Relaxed structures: Ru2Pt

One point defect at a time was put into Ru2Pt: Ru vacancy (next to 4 Pt and 8 Ru); Pt vacancy; Ru-on-Pt antisite. The perfect cell has 24 atoms. Its lattice was held, and the atoms relaxed.

Ru2Pt (R32), relaxed in r2SCAN (VASP):
{"group": "R32", "cell": {"a": 4.737, "c": 13.082}, "sites": [["Pt", "6c", 0, 0, 0.1661], ["Ru", "3b", 0, 0, 0.5], ["Ru", "9d", 0, 0.6635, 0]]}

A neutral Ru vacancy (next to 4 Pt and 8 Ru) in Ru2Pt (R32), 24-atom cell, relaxed in r2SCAN (VASP):
23
Lattice="4.7368 -2.7348 4.3608 -4.7368 -2.7348 4.3608 0 -5.4696 -4.3608" pbc="T T T"
Ru -2.365 -6.83 -2.18
Ru 2.358 -6.847 -2.161
Ru -0.01 -2.752 -2.18
Pt 0.018 -5.486 -2.128
Ru -3.938 -6.832 -0.007
Ru -1.587 -5.47 -0.006
Ru 0.781 -4.086 0.014
Ru 0.782 -1.382 0.042
Pt 0.024 -8.176 2.11
Pt 2.346 -6.83 2.128
Pt -2.37 -6.835 2.187
Ru -0.004 -5.483 2.161
Pt -2.365 -4.095 2.179
Pt 2.371 -4.103 2.174
Pt 0.012 -2.7 2.25
Ru -1.56 -8.204 4.346
Ru 0.781 -6.851 4.319
Ru -1.576 -5.465 4.361
Ru 3.157 -5.459 4.368
Ru 0.81 -4.144 4.357
Ru -1.625 -2.738 4.364
Ru 3.162 -2.741 4.366
Pt 0.005 -5.463 6.543

A neutral Ru vacancy (next to 4 Pt and 8 Ru) in Ru2Pt (R32), 24-atom cell, relaxed in PBEsol (VASP):
23
Lattice="4.7059 -2.717 4.3374 -4.7059 -2.717 4.3374 0 -5.4339 -4.3374" pbc="T T T"
Ru -2.35 -6.787 -2.169
Ru 2.343 -6.8 -2.152
Ru -0.009 -2.732 -2.169
Pt 0.015 -5.45 -2.122
Ru -3.914 -6.788 -0.006
Ru -1.575 -5.436 -0.006
Ru 0.778 -4.063 0.012
Ru 0.778 -1.371 0.038
Pt 0.022 -8.125 2.107
Pt 2.331 -6.787 2.122
Pt -2.354 -6.792 2.175
Ru -0.001 -5.447 2.152
Pt -2.349 -4.07 2.166
Pt 2.354 -4.076 2.163
Pt 0.012 -2.685 2.231
Ru -1.554 -8.15 4.325
Ru 0.777 -6.804 4.299
Ru -1.566 -5.43 4.337
Ru 3.137 -5.425 4.343
Ru 0.801 -4.11 4.335
Ru -1.607 -2.72 4.34
Ru 3.139 -2.723 4.343
Pt 0.003 -5.428 6.508

A neutral Pt vacancy in Ru2Pt (R32), 24-atom cell, relaxed in r2SCAN (VASP):
{"group": "R3", "cell": {"a": 9.474, "c": 13.082}, "sites": [["Pt", "3a", 0, 0, 0.8322], ["Pt", "9b", 0.0017, 0.5017, 0.1666], ["Pt", "9b", 0.0141, 0.5071, 0.8339], ["Ru", "3a", 0, 0, 0.499], ["Ru", "9b", 0.0002, 0.161, 0.0008], ["Ru", "9b", 0.0006, 0.6681, 0.0002], ["Ru", "9b", 0.1642, 0.0036, 0.3338], ["Ru", "9b", 0.1668, 0.4988, 0.3323], ["Ru", "9b", 0.1685, 0.3375, 0.8331]]}

A neutral Pt vacancy in Ru2Pt (R32), 24-atom cell, relaxed in PBEsol (VASP):
{"group": "R3", "cell": {"a": 9.412, "c": 13.012}, "sites": [["Pt", "3a", 0, 0, 0.8327], ["Pt", "9b", 0.0015, 0.5015, 0.1665], ["Pt", "9b", 0.013, 0.5066, 0.8339], ["Ru", "3a", 0, 0, 0.4988], ["Ru", "9b", 0.0003, 0.1616, 0.0009], ["Ru", "9b", 0.0006, 0.668, 0.0002], ["Ru", "9b", 0.1643, 0.0033, 0.3336], ["Ru", "9b", 0.1667, 0.4991, 0.3325], ["Ru", "9b", 0.1685, 0.3373, 0.8332]]}

A neutral Ru-on-Pt antisite in Ru2Pt (R32), 24-atom cell, relaxed in r2SCAN (VASP):
{"group": "R3", "cell": {"a": 9.474, "c": 13.082}, "sites": [["Pt", "3a", 0, 0, 0.8334], ["Pt", "9b", 0.002, 0.5008, 0.8339], ["Pt", "9b", 0.1664, 0.3335, 0.4994], ["Ru", "3a", 0, 0, 0.1664], ["Ru", "3a", 0, 0, 0.5006], ["Ru", "9b", 0.0003, 0.6687, 0.9999], ["Ru", "9b", 0.0004, 0.1667, 0.0023], ["Ru", "9b", 0.0021, 0.1677, 0.6666], ["Ru", "9b", 0.165, 0.0011, 0.3312], ["Ru", "9b", 0.1681, 0.8318, 0.8332]]}

A neutral Ru-on-Pt antisite in Ru2Pt (R32), 24-atom cell, relaxed in PBEsol (VASP):
{"group": "R3", "cell": {"a": 9.412, "c": 13.012}, "sites": [["Pt", "3a", 0, 0, 0.8335], ["Pt", "9b", 0.0021, 0.5009, 0.8338], ["Pt", "9b", 0.1664, 0.3334, 0.4994], ["Ru", "3a", 0, 0, 0.1664], ["Ru", "3a", 0, 0, 0.5004], ["Ru", "9b", 0.0002, 0.1666, 0.0021], ["Ru", "9b", 0.0003, 0.6684, 0.9999], ["Ru", "9b", 0.0017, 0.1674, 0.6665], ["Ru", "9b", 0.1652, 0.001, 0.3314], ["Ru", "9b", 0.168, 0.832, 0.8333]]}
